LaHCl2 (R3m)

The starting structure is a calculated one from the Alexandria database (agm005677205).

The geometry is from HSE06+D3 (VASP, 520 eV cutoff) under symmetry constraints. Single-point runs followed with the hybrid HISS+SOC (our DFT code). Values from r2SCAN+D3(BJ) (our DFT code) and r2SCAN+D3(BJ)-ATM+SOC (our DFT code) follow a separate relaxation.

Computing times, on virtual CPUs of a shared Intel Xeon server
Method | k-points | One run
HSE06+D3 (VASP) | 5×5×5 | not given
r2SCAN+D3(BJ) (our DFT code) | 8×8×8 | 37 s on 1 CPU
r2SCAN+D3(BJ)-ATM+SOC (our DFT code) | 8×8×8 | 45 s on 1 CPU
HISS+SOC (our DFT code) | 5×5×5 | 2.9 min on 2 CPUs
One run is the wall time to compute the 4-atom cell from scratch, at fixed geometry with those k-points, plus any analysis of its bands, orbitals and charges, which differs between methods. Semilocal runs correct the energies, forces and stresses of HSE06+D3 (VASP) for a coarse k-mesh, and a single run's time leaves them out.

HSE06+D3 (VASP): In tests on layered crystals, this functional mostly had a layer's own lattice within 1%, but put the layers 2 to 3% too far apart. HISS is a doubly range-separated hybrid on PBE, with exact exchange only at middle range.

The crystal is trigonal (R3m). Its primitive cell in extended XYZ format, in Å:
4
Lattice="2.0147 3.4896 0 -2.0147 3.4896 0 0 -2.3264 6.5832" pbc="T T T"
H 0 2.326 6.583
Cl 0 2.326 1.763
Cl 0 0 4.819
La 0 0 0

At 0 K, rVV10 in our DFT code finds no imaginary vibration at the zone centre.

Property | HSE06+D3 | r2SCAN+D3(BJ) | r2SCAN+D3(BJ)-ATM+SOC | HISS+SOC
Band gap (eV) | 5.74 | 4.67 | 4.65 | 6.29
Formation energy (eV/atom) | n/a | −2.169 | −2.166 | n/a
Volume per atom (Å³) | 23.14 | 22.73 | 22.89 | n/a
Harmonic-mean electron mass (m_e) | n/a | 3.324 | 3.567 | n/a

In HSE06+D3 the valence edge is mainly Cl p and H s.